In7Sb5As2 (R3m)

This crystal was derived from In7P5As2 (R3m; itself made from InP by substitution) by replacing P by Sb.

The geometry is from PBEsol (VASP, 520 eV cutoff) under symmetry constraints. Values from the machine-learned potential PET-OMAD-S follow a separate relaxation.

Computing times, on virtual CPUs of a shared server
Method | k-points | One run
PBEsol (VASP) | 6×6×6 | 3.3 min on 12 CPUs
LAK (VASP) | 6×6×6 | 27 min on 12 CPUs
PET-OMAD-S | n/a | under 1 s on 1 CPU
One run is the wall time to compute the 14-atom cell from scratch, at fixed geometry with those k-points, plus any analysis of its bands, orbitals and charges, which differs between methods.

The crystal is trigonal (R3m). Its primitive cell in extended XYZ format, in Å:
14
Lattice="0 -2.2654 -3.9237 0 -4.5307 0 -25.8179 2.2654 1.3079" pbc="T T T"
Sb -23.177 -4.531 -2.616
Sb -19.372 0 0
Sb -15.566 -2.265 -1.308
Sb -11.761 -4.531 -2.616
Sb -1.16 -4.531 -2.616
As -8.132 0 0
As -4.732 -2.265 -1.308
In -0.179 0 0
In -22.189 0 0
In -18.378 -2.265 -1.308
In -14.569 -4.531 -2.616
In -10.765 0 0
In -7.385 -2.265 -1.308
In -3.997 -4.531 -2.616

At 0 K, PET-OMAD-S finds no imaginary vibration in a supercell of 56 atoms.

Property | Method and value
Formation energy (eV/atom) | PBEsol gives −0.088, PET-OMAD-S gives −0.093
Volume per atom (Å³) | PBEsol gives 32.78, PET-OMAD-S gives 32.74
Bulk modulus (GPa) | PET-OMAD-S gives 43

It has no band gap in PBEsol.

The measured band gap is 0.116 eV at 300 K (Gao et al., 2008; on samples of about this composition whose sites are disordered), while PBEsol gives 0.00 eV.